Relaxed structures: SiGe7

One point defect at a time was put into SiGe7: Ge vacancy (site 3 of 7); Si-on-Ge antisite (site 3 of 7); Ge-on-Si antisite. The perfect cell has 72 atoms. Its lattice was held, and the atoms relaxed.

A neutral Ge vacancy (site 3 of 7) in SiGe7 (P3m1), 72-atom cell, spin-polarized, relaxed in PBEsol:
{"group": "R3m", "cell": {"a": 11.945, "c": 39.123}, "sites": [["Ge", "3a", 0, 0, 0.1362], ["Ge", "3a", 0, 0, 0.1987], ["Ge", "3a", 0, 0, 0.3633], ["Ge", "3a", 0, 0, 0.4689], ["Ge", "3a", 0, 0, 0.5314], ["Ge", "3a", 0, 0, 0.6963], ["Ge", "3a", 0, 0, 0.8024], ["Ge", "3a", 0, 0, 0.8651], ["Ge", "9b", 0.1083, 0.2167, 0.9513], ["Ge", "9b", 0.1101, 0.5551, 0.2825], ["Ge", "9b", 0.1103, 0.2206, 0.887], ["Ge", "9b", 0.1106, 0.5553, 0.219], ["Ge", "9b", 0.1107, 0.5553, 0.8862], ["Ge", "9b", 0.1108, 0.5554, 0.9494], ["Ge", "9b", 0.1862, 0.0931, 0.0475], ["Ge", "9b", 0.2186, 0.1093, 0.1116], ["Ge", "9b", 0.2212, 0.1106, 0.7182], ["Ge", "9b", 0.2217, 0.4435, 0.0509], ["Ge", "9b", 0.2219, 0.1109, 0.7811], ["Ge", "9b", 0.222, 0.111, 0.4475], ["Ge", "18c", 0.0014, 0.3334, 0.8647], ["Ge", "18c", 0.0027, 0.335, 0.8016], ["Ge", "18c", 0.0072, 0.3383, 0.6972], ["Si", "3a", 0, 0, 0.3021], ["Si", "3a", 0, 0, 0.635], ["Si", "3a", 0, 0, 0.9776], ["Si", "18c", 0.0002, 0.3341, 0.636]]}

A neutral Si-on-Ge antisite (site 3 of 7) in SiGe7 (P3m1), 72-atom cell, relaxed in PBEsol:
{"group": "R3m", "cell": {"a": 11.945, "c": 39.123}, "sites": [["Ge", "3a", 0, 0, 0.1357], ["Ge", "3a", 0, 0, 0.1982], ["Ge", "3a", 0, 0, 0.3634], ["Ge", "3a", 0, 0, 0.4689], ["Ge", "3a", 0, 0, 0.5314], ["Ge", "3a", 0, 0, 0.6966], ["Ge", "3a", 0, 0, 0.8022], ["Ge", "3a", 0, 0, 0.8648], ["Ge", "9b", 0.1109, 0.2218, 0.9495], ["Ge", "9b", 0.111, 0.2219, 0.8861], ["Ge", "9b", 0.111, 0.5555, 0.2192], ["Ge", "9b", 0.111, 0.5555, 0.2825], ["Ge", "9b", 0.111, 0.5555, 0.886], ["Ge", "9b", 0.1111, 0.5556, 0.9492], ["Ge", "9b", 0.2188, 0.1094, 0.0509], ["Ge", "9b", 0.2216, 0.1108, 0.1141], ["Ge", "9b", 0.2221, 0.1111, 0.718], ["Ge", "9b", 0.2222, 0.1111, 0.781], ["Ge", "9b", 0.2222, 0.4444, 0.1144], ["Ge", "9b", 0.2222, 0.4444, 0.0513], ["Ge", "18c", 0, 0.3336, 0.5314], ["Ge", "18c", 0.0003, 0.3335, 0.8021], ["Ge", "18c", 0.0005, 0.3338, 0.6967], ["Si", "3a", 0, 0, 0.0301], ["Si", "3a", 0, 0, 0.3022], ["Si", "3a", 0, 0, 0.6354], ["Si", "3a", 0, 0, 0.9699], ["Si", "18c", 0, 0.3334, 0.9689]]}

A neutral Ge-on-Si antisite in SiGe7 (P3m1), 72-atom cell, relaxed in PBEsol:
{"group": "R3m", "cell": {"a": 11.945, "c": 39.123}, "sites": [["Ge", "3a", 0, 0, 0.03], ["Ge", "3a", 0, 0, 0.1357], ["Ge", "3a", 0, 0, 0.1983], ["Ge", "3a", 0, 0, 0.3022], ["Ge", "3a", 0, 0, 0.3645], ["Ge", "3a", 0, 0, 0.4689], ["Ge", "3a", 0, 0, 0.5315], ["Ge", "3a", 0, 0, 0.6966], ["Ge", "3a", 0, 0, 0.8022], ["Ge", "3a", 0, 0, 0.8648], ["Ge", "9b", 0.1076, 0.5538, 0.9488], ["Ge", "9b", 0.1105, 0.5553, 0.8857], ["Ge", "9b", 0.111, 0.5555, 0.2825], ["Ge", "9b", 0.1111, 0.5555, 0.2193], ["Ge", "9b", 0.1111, 0.2222, 0.886], ["Ge", "9b", 0.1111, 0.2222, 0.9492], ["Ge", "9b", 0.2219, 0.4438, 0.0516], ["Ge", "9b", 0.222, 0.4441, 0.1145], ["Ge", "9b", 0.2221, 0.1111, 0.7809], ["Ge", "9b", 0.2221, 0.1111, 0.7179], ["Ge", "9b", 0.2221, 0.1111, 0.1144], ["Ge", "9b", 0.2222, 0.4444, 0.718], ["Ge", "18c", 0, 0.3334, 0.03], ["Ge", "18c", 0, 0.3331, 0.8022], ["Ge", "18c", 0.0003, 0.3335, 0.5314], ["Si", "3a", 0, 0, 0.6354], ["Si", "3a", 0, 0, 0.9688], ["Si", "18c", 0.0005, 0.3334, 0.6355]]}
